Relaxed structures: Ti8BiO7

Biaxial strain was applied to Ti8BiO7 in the (001) plane. Positive strain is tensile. Indices refer to the conventional cell of the ordered crystal (Cmmm). The atoms and the rest of the lattice relaxed, so that the only stress is the imposed one.

Ti8BiO7 (Cmmm), spin-polarized, relaxed in PBE (Quantum ESPRESSO):
{"group": "Cmmm", "cell": {"a": 7.853, "b": 16.922, "c": 3.03}, "sites": [["Bi", "2c", 0, 0.5, 0.5], ["O", "2d", 0, 0, 0.5], ["O", "4i", 0, 0.3225, 0], ["O", "8p", 0.1769, 0.1206, 0], ["Ti", "4g", 0.1729, 0, 0], ["Ti", "4i", 0, 0.204, 0], ["Ti", "8q", 0.183, 0.329, 0.5]]}

Ti8BiO7 (Cmmm), -1.2% biaxial strain in the (001) plane, spin-polarized, relaxed in PBE (Quantum ESPRESSO):
{"group": "Cmmm", "cell": {"a": 7.759, "b": 16.719, "c": 3.054}, "sites": [["Bi", "2c", 0, 0.5, 0.5], ["O", "2d", 0, 0, 0.5], ["O", "4i", 0, 0.324, 0], ["O", "8p", 0.1762, 0.1203, 0], ["Ti", "4g", 0.1736, 0, 0], ["Ti", "4i", 0, 0.2049, 0], ["Ti", "8q", 0.1831, 0.3298, 0.5]]}

Ti8BiO7 (Cmmm), +1.2% biaxial strain in the (001) plane, spin-polarized, relaxed in PBE (Quantum ESPRESSO):
{"group": "Cmmm", "cell": {"a": 7.947, "b": 17.125, "c": 3.006}, "sites": [["Bi", "2c", 0, 0.5, 0.5], ["O", "2d", 0, 0, 0.5], ["O", "4i", 0, 0.3209, 0], ["O", "8p", 0.1777, 0.1208, 0], ["Ti", "4g", 0.1726, 0, 0], ["Ti", "4i", 0, 0.203, 0], ["Ti", "8q", 0.183, 0.3281, 0.5]]}

Ti8BiO7 (Cmmm), +2.4% biaxial strain in the (001) plane, spin-polarized, relaxed in PBE (Quantum ESPRESSO):
{"group": "Cmmm", "cell": {"a": 8.041, "b": 17.328, "c": 2.982}, "sites": [["Bi", "2c", 0, 0.5, 0.5], ["O", "2d", 0, 0, 0.5], ["O", "4i", 0, 0.3191, 0], ["O", "8p", 0.1787, 0.121, 0], ["Ti", "4g", 0.1721, 0, 0], ["Ti", "4i", 0, 0.2017, 0], ["Ti", "8q", 0.1828, 0.3271, 0.5]]}

Ti8BiO7 (Cmmm), +2.4% biaxial strain in the (001) plane, other dimensions held, spin-polarized, relaxed in PBE (Quantum ESPRESSO):
{"group": "Cmmm", "cell": {"a": 8.041, "b": 17.328, "c": 3.03}, "sites": [["Bi", "2c", 0, 0.5, 0.5], ["O", "2d", 0, 0, 0.5], ["O", "4i", 0, 0.3189, 0], ["O", "8p", 0.1797, 0.1212, 0], ["Ti", "4g", 0.1697, 0, 0], ["Ti", "4i", 0, 0.202, 0], ["Ti", "8q", 0.1827, 0.3274, 0.5]]}
